Relaxed structures from a DFT study of C on O's site in BeO (P63mc)

They can include metastable forms and reference structures, such as a clean host or a free molecule. Learned potentials proposed many of the starting structures, and made any amorphous part.

A periodic cell (Be52CO51, charge -2), relaxed in r2SCAN with forces of up to 0.11 eV/Å left:
104
Lattice="6.7271 6.991 0 -2.6908 9.3213 0 4.0363 2.3303 8.741" pbc="T T T"
Be 1.333 3.884 0.011
Be 0.004 6.213 0.006
Be 5.373 6.219 0.011
Be 1.352 8.545 0.006
Be 4.04 8.539 0.01
Be -1.342 8.555 0.008
Be -0.007 10.868 0.008
Be 2.7 10.87 0.011
Be 5.396 10.876 0.008
Be 1.34 13.203 0.013
Be 4.035 13.216 0.011
Be -0.005 1.551 0.125
O 1.385 3.949 1.644
O 5.334 6.152 1.644
O -1.305 8.482 1.638
O 3.964 8.548 1.644
O 0.082 10.863 1.637
O 5.353 10.953 1.638
O 4.029 3.864 1.661
O 0.005 6.216 1.661
O 2.688 6.223 1.662
O 1.337 8.54 1.661
O 2.71 10.878 1.656
O 4.026 13.221 1.656
C 6.729 8.546 1.781
Be 5.341 7.746 2.141
Be -1.303 10.075 2.141
Be 6.731 10.148 2.142
Be 2.663 3.081 2.18
Be 1.355 5.448 2.189
Be 4.021 5.417 2.188
Be 0.003 7.757 2.194
Be 2.68 7.771 2.188
Be 1.372 10.097 2.19
Be 4.074 10.088 2.179
Be 2.691 12.429 2.187
Be 5.371 12.453 2.191
Be 4.03 14.798 2.177
Be 6.726 8.542 3.517
O 2.684 3.097 3.841
O 4.022 5.419 3.846
O 1.352 5.451 3.848
O 2.678 7.768 3.847
O 1.369 10.095 3.845
O 4.048 10.099 3.84
O 2.693 12.429 3.841
O 5.374 12.45 3.847
O 4.032 14.769 3.838
O 5.3 7.72 3.854
O 8.154 7.718 3.853
O 0.009 7.758 3.851
O 6.727 10.189 3.853
Be 1.33 3.874 4.38
Be 4.024 3.875 4.374
Be 2.691 6.217 4.376
Be 5.378 6.231 4.381
Be 1.346 8.545 4.378
Be 4.052 8.538 4.38
Be -0.013 10.863 4.38
Be 2.705 10.87 4.369
Be 5.4 10.87 4.379
Be 4.036 13.221 4.37
Be 6.73 13.205 4.377
Be 5.379 15.552 4.383
O 4.036 3.881 6.019
O 2.69 6.222 6.024
O 5.383 6.206 6.03
O 1.341 8.546 6.031
O 9.426 8.543 6.028
O 4.028 8.551 6.032
O 2.694 10.871 6.018
O 5.374 10.884 6.031
O 8.079 10.883 6.029
O 4.039 13.208 6.019
O 6.732 13.204 6.03
O 5.383 15.524 6.037
O 6.729 8.546 6.17
Be 5.417 7.787 6.545
Be 8.038 7.787 6.548
Be 6.729 10.06 6.545
Be 2.686 3.103 6.569
Be 4.041 5.439 6.568
Be 2.697 7.774 6.563
Be 1.34 10.106 6.561
Be 4.044 10.097 6.561
Be 2.69 12.428 6.564
Be 5.383 12.424 6.56
Be 8.08 12.421 6.564
Be 4.033 14.763 6.562
Be 6.721 14.761 6.564
O 6.726 5.434 8.21
O 4.035 5.463 8.181
O 8.077 7.748 8.229
O 2.684 7.783 8.206
O 5.369 7.769 8.225
O 4.045 10.095 8.206
O 6.72 10.112 8.225
O 9.39 10.081 8.184
O 2.72 12.412 8.176
O 5.394 12.43 8.204
O 8.079 12.435 8.209
O 6.731 14.755 8.215
O 8.075 17.091 8.206
Be 6.726 8.546 8.726

A periodic cell (Be52CO51, net moment 2 μB), relaxed in r2SCAN with forces of up to 0.11 eV/Å left:
104
Lattice="6.7271 6.991 0 -2.6908 9.3213 0 4.0363 2.3303 8.741" pbc="T T T"
Be 5.384 6.23 0
Be 1.349 8.548 -0.001
Be 4.05 8.547 0.006
Be -1.35 8.561 0.001
Be -0.012 10.873 0.008
Be 2.692 10.874 0.001
Be 1.343 13.206 0
Be 4.032 13.216 0.001
O 1.361 3.914 1.634
O 0.005 6.212 1.646
C 6.729 8.511 1.602
O 5.368 10.909 1.636
O 4.028 3.866 1.651
O 2.694 6.221 1.651
O 5.36 6.174 1.657
O -1.327 8.504 1.657
O 1.351 8.542 1.653
O 4.046 8.532 1.662
O -0.007 10.854 1.664
O 2.696 10.866 1.652
O 4.03 13.208 1.652
Be 2.68 3.09 2.182
Be 4.019 5.412 2.186
Be 1.354 5.454 2.18
Be 0.017 7.75 2.19
Be 2.691 7.77 2.188
Be 1.356 10.092 2.19
Be 4.049 10.089 2.184
Be 6.728 10.223 2.161
Be 2.689 12.42 2.182
Be 5.373 12.449 2.183
Be 4.033 14.754 2.188
Be 5.335 7.673 2.277
Be -1.296 9.999 2.281
O 2.688 3.098 3.833
O 1.344 5.435 3.828
O 4.031 5.429 3.836
O 0.004 7.757 3.842
O 2.687 7.767 3.836
O 1.353 10.093 3.839
O 4.042 10.093 3.835
O 6.727 10.103 3.816
O 2.691 12.424 3.833
O 5.383 12.427 3.833
O 4.038 14.753 3.839
O 5.355 7.743 3.887
O 8.1 7.737 3.892
Be 6.729 8.534 4.344
Be 1.348 3.882 4.364
Be 4.033 3.878 4.364
Be 2.684 6.215 4.364
Be 5.382 6.195 4.387
Be 1.344 8.542 4.375
Be 4.025 8.544 4.387
Be 0.014 10.87 4.386
Be 2.696 10.871 4.367
Be 5.38 10.873 4.37
Be 4.037 13.201 4.368
Be 6.728 13.199 4.374
Be 5.386 15.511 4.4
O 4.036 3.89 6.011
O 2.681 6.227 6.004
O 5.394 6.218 6.018
O 1.341 8.55 6.023
O 9.427 8.548 6.026
O 4.03 8.552 6.029
O 6.732 8.552 6.011
O 2.692 10.876 6.015
O 5.384 10.877 6.019
O 8.069 10.88 6.009
O 4.042 13.205 6.014
O 6.726 13.205 6.023
O 5.383 15.529 6.039
Be 2.686 3.111 6.539
Be 4.034 5.464 6.514
Be 5.386 7.778 6.547
Be 2.696 12.43 6.537
Be 2.685 7.776 6.556
Be 8.074 7.772 6.554
Be 1.349 10.102 6.562
Be 4.037 10.104 6.559
Be 6.73 10.1 6.554
Be 5.382 12.429 6.56
Be 8.073 12.43 6.552
Be 4.036 14.753 6.562
Be 6.729 14.757 6.564
O 4.034 5.508 8.129
O 6.723 5.438 8.21
O 2.685 7.787 8.202
O 5.388 7.786 8.197
O 8.075 7.771 8.206
O 4.036 10.11 8.206
O 6.733 10.105 8.207
O 9.41 10.107 8.178
O 2.698 12.437 8.177
O 5.381 12.432 8.211
O 8.077 12.432 8.205
O 6.728 14.76 8.211
O 8.072 17.1 8.211
Be 4.037 3.973 8.618
Be 5.381 6.232 8.719
Be 4.037 8.556 8.732
Be 6.732 8.553 8.737
Be 9.418 13.224 8.721

A periodic cell (Be52CO51, charge +2), relaxed in r2SCAN with forces of up to 0.15 eV/Å left:
104
Lattice="6.7271 6.991 0 -2.6908 9.3213 0 4.0363 2.3303 8.741" pbc="T T T"
O -0.002 2.806 0.019
Be 0.006 6.194 0.017
Be 2.676 10.865 0
Be 1.352 13.179 0.003
Be 4.025 13.201 0.002
Be 1.474 3.943 0.12
Be 5.254 10.94 0.121
C 6.724 9.062 1.197
O 5.375 6.218 1.643
O -1.345 8.548 1.635
O 1.346 8.559 1.645
O 4.085 8.573 1.627
O -0.052 10.893 1.63
O 4.036 3.882 1.663
O 1.409 3.996 1.722
O 0.004 6.236 1.666
O 2.714 6.252 1.658
O 2.681 10.879 1.651
O 5.317 10.992 1.721
O 4.023 13.238 1.651
Be 2.697 3.13 2.219
Be 4.021 5.42 2.187
Be 1.367 5.519 2.225
Be 5.203 7.66 2.232
Be 0.019 7.762 2.194
Be 2.676 7.792 2.182
Be -1.171 9.979 2.239
Be 1.366 10.1 2.182
Be 4.025 10.136 2.222
Be 2.697 12.433 2.183
Be 5.359 12.513 2.229
Be 4.033 14.764 2.182
Be 6.721 10.352 2.306
O 2.688 3.104 3.848
O 0 7.783 3.838
O 2.701 7.787 3.825
O 5.395 7.781 3.796
O 8.051 7.775 3.797
O 1.335 10.101 3.818
O 4.037 10.101 3.845
O 2.698 12.424 3.833
O 4.04 14.767 3.825
O 4.04 5.44 3.876
O 1.346 5.471 3.858
O 6.724 10.141 3.872
O 5.383 12.457 3.861
Be 4.044 3.836 4.328
Be 5.426 6.228 4.339
Be 2.663 6.251 4.345
Be 1.349 3.913 4.392
Be 1.343 8.553 4.375
Be 4.032 8.565 4.383
Be 6.728 8.577 4.366
Be 0 10.869 4.366
Be 2.687 10.863 4.363
Be 5.364 10.903 4.403
Be 4.041 13.213 4.373
Be 6.723 13.225 4.399
Be 5.38 15.524 4.382
O 4.037 3.859 6.022
O 2.705 6.2 6.025
O 5.38 6.201 6.012
O 1.356 8.524 6.023
O 4.044 8.521 6.021
O 6.717 8.532 6.013
O 9.405 8.51 5.994
O 2.69 10.843 5.998
O 5.372 10.873 6.034
O 8.068 10.877 6.021
O 4.04 13.205 6.014
O 6.737 13.202 6.04
O 5.372 15.522 6.021
Be 4.04 5.415 6.104
Be 2.645 3.06 6.493
Be 8.058 7.745 6.548
Be 1.344 10.073 6.535
Be 6.715 10.091 6.549
Be 2.736 12.38 6.491
Be 2.7 7.759 6.564
Be 5.379 7.759 6.564
Be 4.04 10.077 6.551
Be 5.39 12.424 6.555
Be 8.073 12.422 6.564
Be 4.038 14.742 6.559
Be 6.73 14.751 6.558
O 9.362 9.996 8.127
O 2.748 12.327 8.126
O 6.701 5.415 8.22
O 2.704 7.729 8.223
O 5.372 7.722 8.223
O 8.05 7.726 8.206
O 4.05 10.052 8.204
O 6.723 10.085 8.204
O 5.385 12.418 8.207
O 8.096 12.417 8.221
O 6.727 14.744 8.213
O 8.072 17.068 8.197
Be 4.037 3.531 8.477
Be 6.733 8.544 8.739
Be 9.385 8.473 8.715
Be 2.722 10.803 8.715
Be 5.382 10.861 8.728
Be 8.067 10.853 8.704
Be 4.039 13.176 8.709

A periodic cell (Be52CO51, charge +4), relaxed in r2SCAN with forces of up to 0.19 eV/Å left:
104
Lattice="6.7271 6.991 0 -2.6908 9.3213 0 4.0363 2.3303 8.741" pbc="T T T"
Be 1.376 3.847 0
Be 2.719 6.194 0.007
O 4.048 3.882 1.641
O 0.013 6.205 1.636
O 5.41 6.236 1.645
O -1.338 8.535 1.606
O 1.344 8.544 1.629
O 0.014 10.873 1.61
O 2.699 10.871 1.621
O 5.398 10.855 1.636
O 4.046 13.205 1.617
O 1.345 3.837 1.656
O 2.705 6.201 1.652
O 4.072 8.546 1.656
Be 2.659 7.748 2.136
Be -1.119 9.968 2.115
Be 4.021 10.112 2.122
Be 2.701 12.43 2.149
Be 5.383 12.462 2.13
Be 4.048 14.738 2.149
Be 2.728 3.107 2.164
Be 1.36 5.439 2.168
Be 4.04 5.418 2.169
Be 0.023 7.74 2.16
Be 5.245 7.68 2.162
Be 1.38 10.091 2.151
Be 6.727 10.27 2.161
C 6.797 8.505 3.232
O 7.957 7.838 3.706
O 2.713 3.119 3.83
O 1.342 5.396 3.823
O 4.074 5.473 3.835
O -0.028 7.78 3.811
O 2.658 7.759 3.795
O 5.59 7.878 3.814
O 6.728 9.866 3.804
O 1.301 10.105 3.81
O 4.009 10.106 3.799
O 2.695 12.435 3.822
O 5.387 12.44 3.789
O 4.044 14.756 3.81
Be 3.785 8.63 4.327
Be 2.626 10.906 4.344
Be 5.188 11.031 4.324
Be 4.03 13.215 4.339
Be 1.447 3.899 4.404
Be 4.067 3.901 4.353
Be 5.434 6.133 4.403
Be 2.694 6.204 4.35
Be 1.29 8.549 4.351
Be 0.036 10.938 4.383
Be 6.744 13.204 4.354
Be 5.356 15.453 4.393
Be 5.728 9.104 5.177
O 4.173 8.562 5.897
O 5.428 10.742 5.898
O 2.712 6.221 5.993
O 5.411 6.198 6.011
O 1.375 8.539 5.987
O 9.41 8.533 5.987
O 2.708 10.855 5.985
O 8.092 10.868 6.012
O 4.074 13.174 5.984
O 6.745 13.191 5.99
O 5.39 15.536 5.992
O 4.055 3.876 6.051
O 6.715 8.551 6.165
Be 2.682 3.072 6.514
Be 4.046 5.466 6.505
Be 2.667 7.738 6.546
Be 1.347 10.079 6.537
Be 2.75 12.397 6.493
Be 8.09 12.441 6.546
Be 5.424 12.458 6.54
Be 6.746 14.754 6.541
Be 8.087 7.747 6.558
Be 4.011 10.104 6.574
Be 4.073 14.733 6.555
Be 5.436 7.65 6.682
Be 6.841 10.116 6.676
Be 4.061 3.868 8.206
O 4.054 5.42 8.193
O 6.746 5.422 8.187
O 5.389 7.729 8.246
O 2.721 7.762 8.166
O 8.098 7.76 8.203
O 4.058 10.082 8.169
O 6.759 10.109 8.245
O 9.439 10.091 8.194
O 2.715 12.413 8.175
O 5.399 12.405 8.157
O 8.097 12.424 8.189
O 6.74 14.75 8.176
O 8.084 17.083 8.174
Be 4.051 8.532 8.736
Be 9.438 8.521 8.713
Be 2.696 10.845 8.691
Be 5.394 10.872 8.73
Be 8.099 10.892 8.734
Be 4.07 13.203 8.69
Be 6.741 13.206 8.704
Be 9.427 13.205 8.697
Be 5.406 15.529 8.725
Be 8.079 15.526 8.702

A periodic cell (Be52CO51, charge -1, net moment 1 μB), relaxed in r2SCAN with forces of up to 0.11 eV/Å left:
104
Lattice="6.7271 6.991 0 -2.6908 9.3213 0 4.0363 2.3303 8.741" pbc="T T T"
Be 0.012 1.548 0.037
Be 1.334 3.881 0.002
Be 0.003 6.211 0.002
Be 5.379 6.223 0.003
Be 1.352 8.543 0.002
Be 2.695 10.875 0.003
Be 1.341 13.207 0.009
Be 4.032 13.216 0.004
O -1.309 8.485 1.641
O 3.967 8.559 1.647
O 0.066 10.867 1.642
O 5.335 10.942 1.64
O 1.339 3.891 1.651
O 4.028 3.883 1.663
O 0.004 6.21 1.659
O 2.683 6.214 1.662
O 5.364 6.22 1.653
O 1.339 8.537 1.66
C 6.778 8.525 1.748
O 2.696 10.88 1.655
O 4.021 13.224 1.656
Be 2.675 3.087 2.184
Be 1.345 5.435 2.19
Be 4.025 5.433 2.188
Be 0.009 7.75 2.197
Be 2.665 7.765 2.192
Be 5.254 7.777 2.196
Be -1.245 10.03 2.165
Be 1.367 10.095 2.191
Be 4.035 10.108 2.185
Be 6.65 10.204 2.191
Be 2.685 12.433 2.186
Be 5.365 12.462 2.192
Be 4.036 14.785 2.183
Be 6.751 8.534 3.62
O 2.686 3.097 3.837
O 1.353 5.438 3.842
O 4.031 5.426 3.841
O 5.321 7.735 3.835
O 2.686 7.766 3.847
O 1.368 10.097 3.843
O 4.042 10.101 3.838
O 6.725 10.17 3.837
O 2.691 12.431 3.837
O 5.374 12.443 3.844
O 4.037 14.77 3.836
O 8.156 7.719 3.852
O 0.01 7.755 3.85
Be 1.342 3.876 4.385
Be 4.029 3.878 4.375
Be 2.692 6.213 4.375
Be 5.383 6.22 4.386
Be 1.348 8.545 4.378
Be 4.045 8.548 4.388
Be 0.002 10.864 4.391
Be 2.699 10.875 4.374
Be 5.385 10.873 4.388
Be 4.035 13.218 4.373
Be 6.732 13.202 4.376
Be 5.387 15.54 4.394
O 4.036 3.883 6.019
O 2.692 6.218 6.021
O 5.381 6.211 6.026
O 1.345 8.546 6.028
O 4.032 8.546 6.027
O 9.43 8.543 6.031
O 2.699 10.871 6.018
O 5.379 10.881 6.027
O 8.078 10.881 6.027
O 4.043 13.209 6.018
O 6.733 13.204 6.025
O 5.387 15.524 6.038
O 6.73 8.544 6.148
Be 5.419 7.787 6.548
Be 8.042 7.786 6.548
Be 6.731 10.058 6.547
Be 2.697 12.427 6.549
Be 2.688 3.102 6.561
Be 4.04 5.439 6.56
Be 2.695 7.771 6.561
Be 1.347 10.103 6.561
Be 4.046 10.094 6.558
Be 5.387 12.425 6.558
Be 8.076 12.424 6.56
Be 4.035 14.765 6.56
Be 6.727 14.76 6.565
O 6.725 5.434 8.211
O 4.034 5.452 8.189
O 2.685 7.779 8.208
O 5.37 7.762 8.23
O 8.083 7.756 8.232
O 4.047 10.093 8.204
O 6.725 10.107 8.226
O 9.405 10.091 8.193
O 2.722 12.413 8.168
O 5.393 12.428 8.204
O 8.075 12.431 8.208
O 6.728 14.758 8.216
O 8.077 17.095 8.21
Be 6.727 8.542 8.726
Be 2.702 10.878 8.738
Be 8.071 10.873 8.737
Be 4.038 13.198 8.74
Be 9.419 13.209 8.734

A periodic cell (Be52CO51, charge +1, net moment 3 μB), relaxed in r2SCAN with forces of up to 0.10 eV/Å left:
104
Lattice="6.7271 6.991 0 -2.6908 9.3213 0 4.0363 2.3303 8.741" pbc="T T T"
O 4.031 3.877 1.648
O 0.005 6.214 1.649
O -1.333 8.534 1.65
O 4.021 8.544 1.649
C 6.728 8.547 1.631
O 0.02 10.871 1.65
O 2.704 10.88 1.649
O 5.379 10.9 1.65
O 4.031 13.216 1.65
O 1.353 3.903 1.65
O 2.694 6.22 1.65
O 5.367 6.201 1.65
O 1.343 8.547 1.651
Be 2.697 3.106 2.19
Be 4.015 5.409 2.186
Be 1.358 5.468 2.188
Be 0.019 7.747 2.189
Be 2.663 7.768 2.187
Be 1.385 10.097 2.186
Be 4.037 10.107 2.19
Be 2.691 12.432 2.185
Be 5.369 12.467 2.187
Be 4.035 14.757 2.19
Be 5.188 7.658 2.261
Be -1.151 9.987 2.264
Be 6.728 10.325 2.261
O 2.689 3.107 3.838
O 1.348 5.442 3.832
O 4.036 5.437 3.835
O 0.003 7.768 3.836
O 2.692 7.772 3.832
O 5.37 7.763 3.842
O 8.086 7.761 3.845
O 1.351 10.098 3.832
O 4.042 10.099 3.833
O 6.728 10.116 3.841
O 2.693 12.43 3.837
O 5.381 12.432 3.833
O 4.037 14.764 3.833
Be 1.359 3.899 4.382
Be 4.039 3.884 4.362
Be 2.689 6.221 4.369
Be 5.385 6.2 4.382
Be 1.347 8.546 4.376
Be 6.728 8.548 4.372
Be 4.022 8.557 4.389
Be 0.019 10.88 4.381
Be 2.695 10.875 4.366
Be 5.367 10.888 4.389
Be 4.038 13.209 4.367
Be 6.728 13.207 4.375
Be 5.383 15.517 4.389
O 4.038 3.886 6.022
O 2.69 6.222 6.014
O 5.387 6.217 6.017
O 1.345 8.549 6.021
O 4.036 8.548 6.024
O 6.73 8.549 6.013
O 9.419 8.544 6.016
O 2.693 10.873 6.013
O 5.38 10.88 6.024
O 8.072 10.881 6.017
O 4.041 13.209 6.014
O 6.73 13.208 6.02
O 5.383 15.534 6.024
Be 2.675 3.1 6.518
Be 4.036 5.461 6.515
Be 2.712 12.419 6.514
Be 2.688 7.775 6.555
Be 5.385 7.774 6.552
Be 8.072 7.765 6.554
Be 1.348 10.097 6.553
Be 4.038 10.099 6.555
Be 6.724 10.102 6.552
Be 5.388 12.434 6.555
Be 8.072 12.436 6.553
Be 4.041 14.759 6.555
Be 6.731 14.76 6.559
O 6.724 5.437 8.208
O 4.037 5.453 8.179
O 2.692 7.773 8.205
O 5.384 7.771 8.203
O 8.071 7.768 8.204
O 4.039 10.101 8.204
O 6.728 10.1 8.202
O 9.409 10.094 8.181
O 2.703 12.424 8.181
O 5.386 12.43 8.206
O 8.08 12.43 8.206
O 6.731 14.761 8.209
O 8.073 17.098 8.207
Be 4.038 3.887 8.457
Be 5.389 6.225 8.728
Be 4.038 8.549 8.733
Be 6.728 8.548 8.733
Be 9.413 8.537 8.728
Be 2.696 10.867 8.728
Be 5.383 10.877 8.734
Be 8.063 10.881 8.728
Be 4.049 13.209 8.728
Be 6.731 13.209 8.736
Be 9.413 13.218 8.729
Be 5.384 15.534 8.734
Be 8.072 15.541 8.736

A periodic cell (Be52CO51, charge +3, net moment 1 μB), relaxed in r2SCAN with forces of up to 0.15 eV/Å left:
104
Lattice="6.7271 6.991 0 -2.6908 9.3213 0 4.0363 2.3303 8.741" pbc="T T T"
O 0.001 2.683 0.017
Be 0.006 6.203 0.02
Be 2.711 6.231 0.004
Be 2.661 10.868 0.006
Be 1.369 13.188 0.011
Be 4.018 13.22 0.004
Be 1.559 3.996 0.123
Be 5.167 10.998 0.123
C 6.715 9.059 1.124
O -1.35 8.554 1.642
O 4.075 8.569 1.632
O -0.043 10.889 1.643
O 4.033 3.882 1.684
O 1.388 3.966 1.714
O 0.004 6.23 1.668
O 2.715 6.24 1.675
O 5.371 6.222 1.663
O 1.345 8.556 1.653
O 2.691 10.88 1.659
O 5.34 10.966 1.708
O 4.025 13.234 1.657
Be 2.703 3.113 2.229
Be 4.022 5.416 2.195
Be 1.364 5.524 2.228
Be 0.019 7.761 2.199
Be 2.669 7.791 2.189
Be 1.375 10.095 2.188
Be 4.019 10.12 2.231
Be 2.702 12.43 2.191
Be 5.359 12.521 2.233
Be 4.035 14.768 2.191
Be 5.167 7.649 2.257
Be -1.129 9.957 2.269
Be 6.72 10.426 2.344
O 0.001 7.777 3.842
O 2.698 7.782 3.829
O 5.392 7.777 3.805
O 8.057 7.772 3.81
O 1.336 10.096 3.823
O 4.039 10.095 3.848
O 4.047 14.765 3.83
O 2.691 3.103 3.87
O 1.341 5.462 3.853
O 6.724 10.128 3.862
O 2.695 12.421 3.857
O 5.383 12.445 3.857
O 4.042 5.421 3.955
Be 4.046 3.816 4.301
Be 1.343 3.914 4.395
Be 5.456 6.238 4.353
Be 2.635 6.262 4.354
Be 1.34 8.549 4.382
Be 4.028 8.56 4.394
Be 6.729 8.563 4.375
Be 2.688 10.847 4.364
Be 0.003 10.853 4.373
Be 5.356 10.897 4.414
Be 4.052 13.216 4.37
Be 6.718 13.222 4.401
Be 5.388 15.518 4.394
Be 4.039 5.455 5.979
O 2.688 6.208 6.023
O 5.395 6.207 6.016
O 1.353 8.525 6.029
O 4.044 8.519 6.028
O 6.719 8.534 6.018
O 9.401 8.5 5.996
O 2.695 10.832 5.996
O 5.366 10.869 6.038
O 8.045 10.879 6.015
O 4.063 13.206 6.008
O 6.738 13.201 6.041
O 5.376 15.52 6.031
O 4.035 3.868 6.172
Be 9.272 10.003 6.478
Be 1.345 10.066 6.546
Be 2.837 12.332 6.474
Be 8.053 7.734 6.56
Be 2.697 7.764 6.566
Be 5.38 7.762 6.566
Be 4.042 10.063 6.568
Be 6.696 10.089 6.56
Be 5.407 12.421 6.564
Be 8.066 12.427 6.565
Be 4.047 14.745 6.561
Be 6.732 14.75 6.564
Be 4.038 3.637 7.868
O 9.361 10.009 8.119
O 2.748 12.338 8.116
O 6.708 5.42 8.226
O 2.698 7.74 8.227
O 5.382 7.733 8.229
O 8.058 7.734 8.22
O 4.04 10.059 8.216
O 6.721 10.093 8.212
O 5.382 12.421 8.215
O 8.093 12.422 8.226
O 6.729 14.747 8.223
O 8.067 17.078 8.203
Be 9.402 8.499 8.728
Be 2.702 10.826 8.724
Be 5.373 10.863 8.737
Be 8.064 10.856 8.712
Be 4.038 13.176 8.72

A periodic cell (Be52CO51, charge +6), relaxed in r2SCAN with forces of up to 0.25 eV/Å left:
104
Lattice="6.7271 6.991 0 -2.6908 9.3213 0 4.0363 2.3303 8.741" pbc="T T T"
O 1.369 3.858 1.625
O 0.024 6.196 1.613
O 2.713 6.204 1.597
O 5.398 6.208 1.616
O -1.345 8.548 1.641
O 1.351 8.541 1.616
O 4.067 8.532 1.647
O 0.015 10.863 1.636
O 2.732 10.858 1.636
O 5.415 10.853 1.645
O 1.364 13.187 1.616
O 4.051 13.206 1.614
Be 4.027 5.381 2.136
Be 1.386 5.462 2.138
Be 0.038 7.719 2.147
Be 2.643 7.737 2.115
Be 1.42 10.088 2.147
Be 4.053 10.096 2.121
Be 2.712 12.423 2.143
Be 5.38 12.484 2.116
Be 2.741 3.102 2.155
Be 5.121 7.577 2.183
Be -1.007 9.907 2.204
Be 6.763 10.419 2.187
Be 4.042 14.729 2.151
O 5.629 7.841 3.728
O 6.783 9.854 3.739
O 2.736 3.109 3.818
O 1.349 5.395 3.792
O 4.069 5.462 3.802
O 2.662 7.738 3.775
O -0.011 7.775 3.8
O 7.959 7.842 3.775
O 1.338 10.091 3.809
O 2.715 12.418 3.818
O 5.409 12.446 3.779
O 4.05 14.74 3.805
O 4.083 10.065 3.857
C 6.816 8.492 4.165
Be 4.083 3.889 4.338
Be 2.696 6.191 4.333
Be 1.299 8.54 4.349
Be 3.774 8.583 4.307
Be 5.24 11.056 4.297
Be 4.035 13.204 4.334
Be 6.763 13.204 4.343
Be 1.497 3.923 4.378
Be 5.426 6.079 4.374
Be 0.116 10.946 4.39
Be 2.649 10.905 4.354
Be 5.376 15.379 4.399
Be 5.339 9.341 5.442
O 6.706 8.55 5.602
O 4.126 8.555 5.94
O 5.418 10.784 5.943
O 4.05 3.871 6.042
O 2.713 6.23 5.979
O 5.395 6.165 5.973
O 1.365 8.539 5.987
O 9.415 8.53 5.978
O 2.686 10.87 5.995
O 8.116 10.894 5.977
O 4.07 13.181 5.982
O 6.748 13.188 5.986
O 5.39 15.52 5.983
Be 2.691 3.072 6.512
Be 4.021 5.435 6.492
Be 1.347 10.078 6.549
Be 2.739 12.419 6.498
Be 8.107 12.47 6.543
Be 6.754 14.738 6.547
Be 5.261 7.533 6.637
Be 2.606 7.721 6.57
Be 8.213 7.666 6.557
Be 6.859 10.343 6.648
Be 5.407 12.537 6.573
Be 4.065 14.724 6.557
Be 3.893 10.179 6.678
O 8.079 7.765 8.131
Be 4.061 3.874 8.205
O 4.054 5.427 8.174
O 6.744 5.417 8.178
O 5.403 7.747 8.151
O 2.717 7.759 8.168
O 4.032 10.098 8.205
O 6.754 10.096 8.162
O 9.439 10.092 8.179
O 2.709 12.419 8.179
O 5.399 12.412 8.17
O 8.1 12.419 8.184
O 6.745 14.747 8.172
O 8.083 17.085 8.176
Be 5.42 6.172 8.714
Be 4.044 8.534 8.725
Be 6.755 8.525 8.695
Be 9.436 8.525 8.691
Be 2.667 10.874 8.731
Be 5.385 10.881 8.728
Be 8.114 10.887 8.716
Be 4.058 13.201 8.704
Be 6.751 13.207 8.715
Be 9.433 13.198 8.696
Be 5.403 15.512 8.708
Be 8.074 15.53 8.711

A periodic cell (Be52CO51, charge +5, net moment 1 μB), relaxed in r2SCAN with forces of up to 0.17 eV/Å left:
104
Lattice="6.7271 6.991 0 -2.6908 9.3213 0 4.0363 2.3303 8.741" pbc="T T T"
O 1.365 3.856 1.645
O 4.048 3.873 1.635
O 0.017 6.197 1.629
O 2.708 6.21 1.645
O 5.398 6.212 1.63
O -1.338 8.523 1.606
O 1.335 8.543 1.625
O 0.031 10.871 1.61
O 2.713 10.871 1.624
O 5.396 10.869 1.635
O 4.044 13.209 1.615
O 4.055 8.548 1.652
Be 2.638 7.753 2.131
Be -0.996 9.896 2.127
Be 1.409 10.091 2.146
Be 4.031 10.112 2.124
Be 2.703 12.43 2.142
Be 5.37 12.483 2.126
Be 4.043 14.734 2.146
Be 2.736 3.104 2.16
Be 4.027 5.391 2.157
Be 1.378 5.459 2.161
Be 5.09 7.582 2.18
Be 0.028 7.717 2.155
Be 6.741 10.445 2.181
C 6.84 8.484 3.419
O 7.99 7.823 3.705
O 5.646 7.859 3.731
O 6.78 9.831 3.729
O 2.73 3.118 3.827
O 1.348 5.391 3.817
O 4.078 5.477 3.826
O -0.025 7.768 3.808
O 2.648 7.755 3.791
O 1.31 10.101 3.809
O 4.011 10.106 3.81
O 2.699 12.439 3.82
O 5.389 12.442 3.788
O 4.045 14.749 3.808
Be 2.612 10.923 4.346
Be 4.027 13.22 4.338
Be 1.49 3.915 4.413
Be 4.074 3.905 4.357
Be 5.437 6.1 4.41
Be 2.699 6.205 4.353
Be 1.274 8.543 4.352
Be 3.686 8.677 4.372
Be 0.079 10.951 4.397
Be 5.114 11.08 4.362
Be 6.752 13.193 4.356
Be 5.365 15.4 4.405
Be 5.605 9.175 5.29
O 4.162 8.567 5.889
O 5.421 10.741 5.891
O 2.712 6.223 5.992
O 5.412 6.195 6.003
O 1.373 8.539 5.983
O 9.411 8.533 5.983
O 2.704 10.857 5.984
O 8.096 10.866 6.004
O 4.077 13.172 5.982
O 6.748 13.188 5.989
O 5.392 15.532 5.984
O 4.058 3.877 6.051
O 6.7 8.558 6.121
Be 2.688 3.072 6.516
Be 4.043 5.464 6.506
Be 8.083 7.746 6.546
Be 1.341 10.078 6.541
Be 2.748 12.402 6.496
Be 8.093 12.44 6.547
Be 6.746 14.752 6.546
Be 2.644 7.725 6.561
Be 3.983 10.118 6.6
Be 5.429 12.482 6.555
Be 4.076 14.73 6.554
Be 5.449 7.632 6.678
Be 6.863 10.114 6.673
Be 4.061 3.871 8.212
O 4.058 5.423 8.189
O 6.747 5.419 8.178
O 5.393 7.73 8.234
O 2.717 7.762 8.166
O 8.092 7.757 8.184
O 4.052 10.083 8.173
O 6.758 10.109 8.235
O 9.44 10.092 8.189
O 2.714 12.414 8.175
O 5.402 12.408 8.158
O 8.102 12.423 8.187
O 6.742 14.748 8.173
O 8.082 17.084 8.17
Be 5.419 6.177 8.729
Be 4.052 8.527 8.726
Be 6.758 8.526 8.736
Be 9.432 8.519 8.695
Be 2.688 10.848 8.688
Be 5.393 10.875 8.722
Be 8.1 10.892 8.723
Be 4.071 13.203 8.684
Be 6.748 13.206 8.705
Be 9.43 13.203 8.69
Be 5.405 15.526 8.716
Be 8.074 15.529 8.701
